Relaxed structures: SrHfV2O8

One point defect at a time was put into SrHfV2O8: O vacancy (1-fold site); V interstitial. The perfect cell has 36 atoms. Its lattice was held, and the atoms relaxed.

SrHfV2O8 (P-3m1), relaxed in r2SCAN:
{"group": "P-3m1", "cell": {"a": 5.598, "c": 6.88}, "sites": [["Hf", "1b", 0, 0, 0.5], ["O", "2d", "1/3", "2/3", 0.9934], ["O", "6i", 0.1633, 0.3267, 0.3082], ["Sr", "1a", 0, 0, 0], ["V", "2d", "1/3", "2/3", 0.2306]]}

SrHfV2O8 (P-3m1), relaxed in r2SCAN+D3(BJ)-ATM:
{"group": "P-3m1", "cell": {"a": 5.587, "c": 6.851}, "sites": [["Hf", "1b", 0, 0, 0.5], ["O", "2d", "1/3", "2/3", 0.9908], ["O", "6i", 0.1633, 0.3266, 0.3075], ["Sr", "1a", 0, 0, 0], ["V", "2d", "1/3", "2/3", 0.2291]]}

A neutral O vacancy (1-fold site) in SrHfV2O8 (P-3m1), 36-atom cell, spin-polarized, relaxed in r2SCAN:
{"group": "R3", "cell": {"a": 9.696, "c": 20.641}, "sites": [["Hf", "9b", 0.0009, 0.6637, 0.1659], ["O", "3a", 0, 0, 0.0005], ["O", "3a", 0, 0, 0.3301], ["O", "9b", 0.0007, 0.5041, 0.2317], ["O", "9b", 0.0051, 0.3569, 0.6676], ["O", "9b", 0.0177, 0.8415, 0.1062], ["O", "9b", 0.1529, 0.6689, 0.4308], ["O", "9b", 0.1605, 0.8223, 0.2358], ["O", "9b", 0.1646, 0.3358, 0.8903], ["O", "9b", 0.1719, 0.6785, 0.1032], ["Sr", "9b", 0.0084, 0.6342, 0.6666], ["V", "3a", 0, 0, 0.0804], ["V", "3a", 0, 0, 0.4096], ["V", "3a", 0, 0, 0.7545], ["V", "9b", 0.0025, 0.3335, 0.2556]]}

A neutral O vacancy (1-fold site) in SrHfV2O8 (P-3m1), 36-atom cell, spin-polarized, relaxed in PBEsol:
{"group": "R3", "cell": {"a": 9.686, "c": 20.493}, "sites": [["Hf", "9b", 0.0018, 0.6637, 0.4994], ["O", "3a", 0, 0, 0.3328], ["O", "3a", 0, 0, 0.6618], ["O", "9b", 0.0015, 0.5051, 0.5661], ["O", "9b", 0.0045, 0.3598, 0.0019], ["O", "9b", 0.0159, 0.8399, 0.4393], ["O", "9b", 0.1548, 0.6698, 0.7641], ["O", "9b", 0.1596, 0.8223, 0.5695], ["O", "9b", 0.1638, 0.3345, 0.2233], ["O", "9b", 0.1708, 0.6774, 0.4358], ["Sr", "9b", 0.0094, 0.6327, 0.9997], ["V", "3a", 0, 0, 0.0878], ["V", "3a", 0, 0, 0.4134], ["V", "3a", 0, 0, 0.7419], ["V", "9b", 0.0003, 0.3359, 0.2561]]}

A neutral O vacancy (1-fold site) in SrHfV2O8 (P-3m1), 36-atom cell, spin-polarized, relaxed in r2SCAN+D3(BJ)-ATM:
{"group": "R3", "cell": {"a": 9.676, "c": 20.554}, "sites": [["Hf", "9b", 0.0009, 0.6635, 0.1658], ["O", "3a", 0, 0, 0.3291], ["O", "3a", 0, 0, 0.9999], ["O", "9b", 0, 0.5038, 0.232], ["O", "9b", 0.0051, 0.3568, 0.6684], ["O", "9b", 0.0191, 0.8422, 0.1063], ["O", "9b", 0.1522, 0.6678, 0.4303], ["O", "9b", 0.1606, 0.8214, 0.2362], ["O", "9b", 0.1648, 0.3365, 0.8904], ["O", "9b", 0.1713, 0.6774, 0.1029], ["Sr", "9b", 0.0092, 0.6352, 0.6665], ["V", "3a", 0, 0, 0.0803], ["V", "3a", 0, 0, 0.4089], ["V", "3a", 0, 0, 0.7537], ["V", "9b", 0.0028, 0.3335, 0.2561]]}

A neutral V interstitial in SrHfV2O8 (P-3m1), 36-atom cell, spin-polarized, relaxed in r2SCAN:
{"group": "R3", "cell": {"a": 9.696, "c": 20.641}, "sites": [["Hf", "9b", 0.0193, 0.3385, 0.8328], ["O", "3a", 0, 0, 0.0053], ["O", "3a", 0, 0, 0.3455], ["O", "3a", 0, 0, 0.6565], ["O", "9b", 0.0031, 0.6872, 0.6664], ["O", "9b", 0.0355, 0.5003, 0.1049], ["O", "9b", 0.0365, 0.5272, 0.4423], ["O", "9b", 0.0999, 0.5454, 0.7723], ["O", "9b", 0.1717, 0.4896, 0.905], ["O", "9b", 0.1749, 0.4871, 0.5657], ["O", "9b", 0.1831, 0.4823, 0.22], ["Sr", "9b", 0.0085, 0.2809, 0.6664], ["V", "3a", 0, 0, 0.096], ["V", "3a", 0, 0, 0.2668], ["V", "3a", 0, 0, 0.5751], ["V", "3a", 0, 0, 0.9231], ["V", "9b", 0.003, 0.6834, 0.4114]]}

A neutral V interstitial in SrHfV2O8 (P-3m1), 36-atom cell, spin-polarized, relaxed in PBEsol:
{"group": "R3", "cell": {"a": 9.686, "c": 20.493}, "sites": [["Hf", "9b", 0.0017, 0.3283, 0.5003], ["O", "3a", 0, 0, 0.0067], ["O", "3a", 0, 0, 0.3299], ["O", "3a", 0, 0, 0.6735], ["O", "9b", 0.0097, 0.6548, 0.6679], ["O", "9b", 0.0379, 0.5225, 0.7773], ["O", "9b", 0.0429, 0.5138, 0.1004], ["O", "9b", 0.0863, 0.5377, 0.4377], ["O", "9b", 0.1666, 0.4864, 0.2326], ["O", "9b", 0.1739, 0.4909, 0.5647], ["O", "9b", 0.1843, 0.4791, 0.8921], ["Sr", "9b", 0.0553, 0.3467, 0.9995], ["V", "3a", 0, 0, 0.2489], ["V", "3a", 0, 0, 0.5901], ["V", "3a", 0, 0, 0.7613], ["V", "3a", 0, 0, 0.9266], ["V", "9b", 0.0006, 0.6733, 0.7473]]}

A neutral V interstitial in SrHfV2O8 (P-3m1), 36-atom cell, spin-polarized, relaxed in r2SCAN+D3(BJ)-ATM:
{"group": "R3", "cell": {"a": 9.676, "c": 20.554}, "sites": [["Hf", "9b", 0.0195, 0.3385, 0.8328], ["O", "3a", 0, 0, 0.0055], ["O", "3a", 0, 0, 0.3464], ["O", "3a", 0, 0, 0.6569], ["O", "9b", 0.0035, 0.6865, 0.6658], ["O", "9b", 0.036, 0.4999, 0.1045], ["O", "9b", 0.0368, 0.5282, 0.4423], ["O", "9b", 0.0999, 0.5453, 0.7722], ["O", "9b", 0.172, 0.4891, 0.9054], ["O", "9b", 0.1756, 0.4861, 0.5658], ["O", "9b", 0.1838, 0.4816, 0.2199], ["Sr", "9b", 0.0101, 0.2823, 0.6664], ["V", "3a", 0, 0, 0.0964], ["V", "3a", 0, 0, 0.2673], ["V", "3a", 0, 0, 0.5752], ["V", "3a", 0, 0, 0.9232], ["V", "9b", 0.0028, 0.6841, 0.4111]]}
